Relaxed structures: Ge2N2O

In Ge2N2O, one Ge atom in 12 was replaced by Zn, As or Se. All runs used one cell of 30 atoms, in which the atoms and the lattice relaxed.

Ge2N2O (Cm), relaxed in HSE06:
{"group": "Cm", "cell": {"a": 5.789, "b": 9.354, "c": 5.132, "beta": 90.01}, "sites": [["Ge", "4b", 0.1532, 0.1759, 0.9961], ["Ge", "4b", 0.3468, 0.3241, 0.496], ["N", "4b", 0.1267, 0.2114, 0.3435], ["N", "4b", 0.3732, 0.2887, 0.8435], ["O", "2a", 0.2334, 0, 0.9201], ["O", "2a", 0.2668, 0.5, 0.4196]]}

Zn substituting for Ge in Ge2N2O (Cm), 1 in 12, spin-polarized, relaxed in HSE06:
30
Lattice="-4.7409 2.8966 -5.1789 4.71 2.8965 -5.1507 -0.0154 -5.8278 -5.1841" pbc="T T T"
Ge -1.653 -0.866 -12.99
Ge 1.656 -0.918 -12.852
O -0.021 -1.393 -12.64
Ge 2.975 -2.008 -10.287
Zn -3.212 -1.91 -10.329
Ge -1.644 0.834 -10.336
Ge 1.611 0.859 -10.315
O -0.015 1.477 -10.097
N 1.796 -0.785 -9.533
N -1.874 -0.742 -9.515
Ge -1.64 -0.904 -7.763
Ge -3.076 1.934 -7.796
Ge 1.622 -0.916 -7.719
Ge 3.034 2.001 -7.702
O -0.013 -1.291 -7.197
N 2.678 -2.215 -6.95
N -2.658 3.593 -7.026
N -2.681 -2.204 -6.946
N -2.048 0.706 -6.922
N 2.015 0.7 -6.93
N 2.676 3.611 -6.9
Ge -1.631 0.788 -5.161
Ge 1.662 0.839 -5.15
O -0.008 1.285 -4.759
O -0.197 -4.422 -4.595
N 1.994 -0.793 -4.393
N 2.643 2.162 -4.368
N -2.02 -0.792 -4.345
N -2.655 2.117 -4.335
O 0.003 -1.257 -2.171

Zn substituting for Ge in Ge2N2O (Cm), 1 in 12, spin-polarized, relaxed in PBEsol (doubtful: it relaxed to a cell whose proportions differ from the given one's by over 8%):
30
Lattice="-4.6985 2.8909 -5.1455 4.7243 2.891 -5.169 0.0129 -5.8036 -5.1695" pbc="T T T"
Ge -1.585 -0.907 -12.92
Ge 1.704 -0.914 -12.89
O 0.05 -1.399 -12.466
Zn -3.146 -1.975 -10.331
Ge 3.068 -1.998 -10.291
Ge -1.583 0.868 -10.322
Ge 1.666 0.88 -10.32
O 0.044 1.488 -9.98
N 1.871 -0.779 -9.548
N -1.891 -0.722 -9.496
Ge -3.036 1.97 -7.754
Ge -1.601 -0.899 -7.721
Ge 1.663 -0.912 -7.729
Ge 3.091 1.995 -7.714
O 0.032 -1.373 -7.224
N 2.753 -2.185 -6.972
N 2.003 0.724 -6.954
N -2.685 3.613 -7.002
N -2.673 -2.177 -6.935
N -1.967 0.73 -6.916
N 2.761 3.622 -6.927
Ge 1.666 0.86 -5.162
Ge -1.624 0.868 -5.124
O 0.026 1.35 -4.71
O -0.121 -4.351 -4.534
N -1.95 -0.774 -4.35
N 1.982 -0.789 -4.408
N 2.735 2.139 -4.389
N -2.703 2.11 -4.337
O 0.019 -1.383 -2.156

Zn substituting for Ge in Ge2N2O (Cm), 1 in 12, spin-polarized, relaxed in r2SCAN:
30
Lattice="-4.721 2.8877 -5.1628 4.6966 2.8758 -5.1471 -0.0012 -5.7943 -5.1723" pbc="T T T"
Ge -1.623 -0.877 -12.952
Ge 1.665 -0.917 -12.841
O 0.001 -1.424 -12.57
Ge 3.007 -1.982 -10.271
Zn -3.194 -1.922 -10.323
Ge -1.633 0.831 -10.315
Ge 1.605 0.862 -10.297
O -0.013 1.492 -10.031
N -1.851 -0.758 -9.505
N 1.791 -0.789 -9.526
Ge -3.066 1.932 -7.776
Ge -1.622 -0.904 -7.744
Ge 1.619 -0.921 -7.71
Ge 3.041 1.985 -7.693
O -0.005 -1.336 -7.175
N 2.707 -2.197 -6.95
N -2.673 3.584 -7.007
N -2.697 -2.173 -6.936
N -2 0.72 -6.919
N 1.981 0.708 -6.932
N 2.713 3.606 -6.901
Ge -1.615 0.82 -5.146
Ge 1.66 0.842 -5.144
O 0.006 1.323 -4.716
O -0.163 -4.317 -4.576
N 1.963 -0.802 -4.398
N 2.691 2.141 -4.376
N -1.99 -0.776 -4.343
N -2.687 2.11 -4.34
O 0.006 -1.314 -2.147

As substituting for Ge in Ge2N2O (Cm), 1 in 12, spin-polarized, relaxed in HSE06:
30
Lattice="-4.596 2.8615 -5.0324 4.8188 2.8831 -5.2242 0.0915 -5.7807 -5.1482" pbc="T T T"
Ge 1.948 -0.873 -12.876
Ge -1.335 -0.94 -12.814
O 0.328 -1.368 -12.47
As -3.001 -1.967 -10.26
Ge 3.231 -2.006 -10.252
Ge 1.837 0.899 -10.289
Ge -1.467 0.827 -10.234
O 0.179 1.32 -9.883
N 2.13 -0.736 -9.523
N -1.827 -0.797 -9.437
Ge 1.804 -0.897 -7.744
Ge -2.874 1.954 -7.68
Ge 3.222 2.02 -7.714
Ge -1.497 -0.928 -7.638
O 0.168 -1.359 -7.301
N 2.83 -2.207 -6.979
N 2.148 0.731 -6.959
N -1.86 0.678 -6.872
N -2.318 3.479 -6.859
N 2.944 3.655 -6.922
N -2.552 -2.164 -6.826
Ge 1.735 0.865 -5.188
Ge -1.565 0.911 -5.095
O 0.099 1.326 -4.743
N 2.034 -0.782 -4.437
N 2.776 2.131 -4.4
O -0.009 -4.545 -4.286
N -1.96 -0.684 -4.269
N -2.604 2.222 -4.3
O 0.074 -1.298 -2.173

As substituting for Ge in Ge2N2O (Cm), 1 in 12, spin-polarized, relaxed in PBEsol (doubtful: it relaxed to a cell whose proportions differ from the given one's by over 8%):
30
Lattice="-4.6042 2.8582 -5.0366 4.8164 2.8816 -5.2175 0.0845 -5.7803 -5.1494" pbc="T T T"
Ge 1.92 -0.885 -12.877
Ge -1.342 -0.948 -12.824
O 0.311 -1.427 -12.427
As -3.017 -1.958 -10.265
Ge 3.219 -1.998 -10.257
Ge 1.815 0.905 -10.29
Ge -1.46 0.835 -10.237
O 0.17 1.395 -9.848
N -1.779 -0.81 -9.453
N 2.066 -0.753 -9.54
Ge 1.784 -0.907 -7.743
Ge -2.9 1.94 -7.687
Ge 3.225 2.008 -7.712
Ge -1.489 -0.937 -7.64
O 0.163 -1.421 -7.243
N 2.857 -2.197 -6.99
N 2.108 0.736 -6.971
N -1.829 0.69 -6.888
N -2.373 3.489 -6.876
N 2.965 3.661 -6.936
N -2.596 -2.155 -6.848
Ge 1.72 0.868 -5.187
Ge -1.557 0.913 -5.097
O 0.098 1.38 -4.696
N 1.995 -0.797 -4.451
N 2.808 2.117 -4.418
O -0.032 -4.484 -4.274
N -1.926 -0.703 -4.287
N -2.635 2.206 -4.313
O 0.07 -1.359 -2.127

As substituting for Ge in Ge2N2O (Cm), 1 in 12, spin-polarized, relaxed in r2SCAN:
30
Lattice="-4.5838 2.8534 -5.0234 4.8138 2.8777 -5.2204 0.0926 -5.7685 -5.1426" pbc="T T T"
Ge 1.946 -0.875 -12.864
Ge -1.318 -0.943 -12.801
O 0.337 -1.399 -12.433
Ge 1.832 0.902 -10.28
As -3 -1.955 -10.249
Ge 3.233 -1.995 -10.243
Ge -1.451 0.829 -10.221
O 0.184 1.355 -9.847
N 2.098 -0.745 -9.525
N -1.788 -0.805 -9.434
Ge 1.797 -0.9 -7.738
Ge -2.872 1.941 -7.674
Ge 3.227 2.011 -7.706
Ge -1.482 -0.932 -7.628
O 0.173 -1.395 -7.267
N 2.853 -2.194 -6.981
N 2.124 0.737 -6.962
N -1.824 0.685 -6.873
N -2.329 3.475 -6.861
N 2.967 3.656 -6.924
N -2.568 -2.152 -6.826
Ge 1.729 0.868 -5.184
Ge -1.552 0.913 -5.089
O 0.104 1.358 -4.711
N 2.007 -0.789 -4.445
N 2.802 2.117 -4.409
O -0.016 -4.498 -4.255
N -1.929 -0.692 -4.271
N -2.617 2.208 -4.301
O 0.075 -1.333 -2.148

Se substituting for Ge in Ge2N2O (Cm), 1 in 12, relaxed in HSE06:
30
Lattice="-4.5429 2.8362 -4.9418 4.9142 2.8663 -5.2651 0.1584 -5.7639 -5.1373" pbc="T T T"
Ge 2.129 -0.874 -12.86
Ge -1.127 -0.974 -12.743
O 0.539 -1.409 -12.436
Se -2.909 -1.965 -10.259
Ge 1.967 0.895 -10.275
Ge 3.417 -1.994 -10.197
Ge -1.346 0.808 -10.175
O 0.303 1.3 -9.849
N 2.233 -0.747 -9.534
N -1.706 -0.85 -9.406
O 4.91 -1.731 -9.322
Ge 1.906 -0.906 -7.763
Ge 3.354 2.027 -7.7
Ge -1.407 -0.963 -7.588
Ge -2.761 1.946 -7.621
O 0.27 -1.357 -7.29
N 2.891 -2.242 -6.992
N 2.264 0.723 -6.973
N 3.09 3.662 -6.909
N -2.464 -2.165 -6.757
N -1.778 0.638 -6.842
N -2.087 3.397 -6.752
Ge 1.8 0.861 -5.215
Ge -1.494 0.908 -5.073
O 0.167 1.313 -4.727
N 2.083 -0.795 -4.469
N 2.828 2.108 -4.416
N -2.564 2.233 -4.281
N -1.937 -0.655 -4.215
O 0.132 -1.227 -2.154

Se substituting for Ge in Ge2N2O (Cm), 1 in 12, relaxed in PBEsol (doubtful: it relaxed to a cell whose proportions differ from the given one's by over 8%):
30
Lattice="-4.5347 2.8199 -4.9442 4.9181 2.8713 -5.2671 0.1447 -5.7717 -5.1509" pbc="T T T"
Ge 2.11 -0.887 -12.882
Ge -1.128 -1.007 -12.764
O 0.537 -1.474 -12.405
Se -2.946 -1.957 -10.261
Ge 1.961 0.901 -10.29
Ge 3.404 -2.001 -10.226
Ge -1.33 0.796 -10.186
O 0.307 1.349 -9.817
N 2.208 -0.759 -9.557
N -1.664 -0.871 -9.42
O 4.905 -1.727 -9.322
Ge 1.898 -0.915 -7.773
Ge 3.363 2.018 -7.712
Ge -1.392 -0.981 -7.594
Ge -2.772 1.924 -7.641
O 0.278 -1.426 -7.251
N 2.922 -2.238 -7.014
N 2.232 0.732 -6.997
N -1.735 0.64 -6.863
N 3.129 3.673 -6.931
N -2.496 -2.169 -6.782
N -2.113 3.383 -6.78
Ge 1.788 0.864 -5.226
Ge -1.483 0.917 -5.084
O 0.171 1.368 -4.687
N 2.038 -0.811 -4.501
N 2.863 2.095 -4.44
N -2.594 2.217 -4.295
N -1.909 -0.668 -4.236
O 0.128 -1.302 -2.123

Se substituting for Ge in Ge2N2O (Cm), 1 in 12, relaxed in r2SCAN:
30
Lattice="-4.528 2.8248 -4.9367 4.9121 2.8655 -5.2664 0.1551 -5.7575 -5.139" pbc="T T T"
Ge 2.128 -0.878 -12.861
Ge -1.115 -0.986 -12.744
O 0.548 -1.435 -12.41
Se -2.916 -1.953 -10.252
Ge 1.965 0.898 -10.276
Ge 3.413 -1.988 -10.203
Ge -1.328 0.805 -10.174
O 0.311 1.333 -9.826
N 2.208 -0.756 -9.543
N -1.666 -0.858 -9.406
O 4.898 -1.698 -9.306
Ge 1.901 -0.909 -7.764
Ge 3.36 2.019 -7.701
Ge -1.392 -0.971 -7.582
Ge -2.758 1.929 -7.626
O 0.278 -1.394 -7.265
N 2.911 -2.233 -7.001
N 2.244 0.729 -6.983
N 3.116 3.664 -6.917
N -2.475 -2.161 -6.762
N -1.741 0.641 -6.847
N -2.096 3.388 -6.769
Ge 1.795 0.864 -5.218
Ge -1.481 0.909 -5.072
O 0.173 1.345 -4.702
N 2.054 -0.803 -4.485
N 2.856 2.097 -4.431
N -2.577 2.216 -4.283
N -1.91 -0.665 -4.221
O 0.132 -1.271 -2.136
